Computed properties of Sc3Zr3MnBiSb (P-6)

Sc3Zr3MnBiSb was derived from Sc3Zr3MnSb2 (P-62m) by replacing 50% of the Sb by Bi in an ordered pattern.

Method
r2SCAN: meta-GGA DFT (VASP), gave the structure
PBEsol: plane-wave DFT (VASP), relaxed for itself
MACE-MPA-0: machine-learned potential, relaxed for itself

Computing times, on virtual CPUs of a shared Intel Xeon server
Method | k-points | One run
r2SCAN (VASP) | 5×5×8 | not given
PBEsol (VASP) | 5×5×8 | not given
TM (VASP) | 5×5×8 | not given
MACE-MPA-0 | n/a | under 1 s on 1 CPU
PBEsol+DMFT (w2dynamics) | 8×6×6 | 7 min on 8 CPUs
One run is the wall time to compute the 9-atom cell from scratch, at fixed geometry with those k-points, plus any analysis of its bands, orbitals and charges, which differs between methods. DMFT's k-points and times are for primitive cells, which can have fewer atoms, and one run covers its bands and all the iterations of its loop.

r2SCAN tends to overstate a metal's moments. The formation energy's elemental references include antiferromagnetic fcc Mn. The spins were started parallel, and another order may lie lower.

Structure
The crystal is hexagonal (P-6). Its primitive cell in extended XYZ format, in Å:
9
Lattice="7.7307 0 0 -3.8653 6.6949 0 0 0 4.0127" pbc="T T T"
Sc 3.06 0.051 0
Sc 2.38 4.02 0
Sc 6.157 2.624 0
Mn 0 0 0
Zr 5.944 0.014 2.006
Zr 0.905 1.54 2.006
Zr 4.746 5.141 2.006
Bi 0 4.463 2.006
Sb 3.865 2.232 2.006

Properties
Formation energy (eV/atom): r2SCAN gives −0.502, PBEsol gives −0.474, MACE-MPA-0 gives −0.476
Spin moment per atom (μB): r2SCAN gives 0.22, PBEsol gives 0.11
Volume per atom (Å³): r2SCAN gives 23.08, PBEsol gives 21.54, MACE-MPA-0 gives 22.49
Bulk modulus (GPa): MACE-MPA-0 gives 63

It has no band gap in r2SCAN, and the states at the Fermi level are mainly Sc d and Zr d. r2SCAN in the program GPAW has no result, as it didn't converge within the allowed steps. r2SCAN-L in the program VASP has no result, as it failed a test of convergence. Dynamical mean-field theory (PBEsol+DMFT in w2dynamics; U = 6 eV and J = 0.76 eV on Mn d; a static U of 2 eV on Sb p) describes the paramagnet at 600 K. Such results depend on U and J, and some true Mott insulators stay metals. The paramagnet is a metal whose quasiparticles are damped, so its mass enhancement is rough. It has a mass enhancement of 1.3 and unscreened d moments of up to 1.2 μB.

Stability
At 0 K, MACE-MPA-0 finds no imaginary vibration in a supercell of 18 atoms.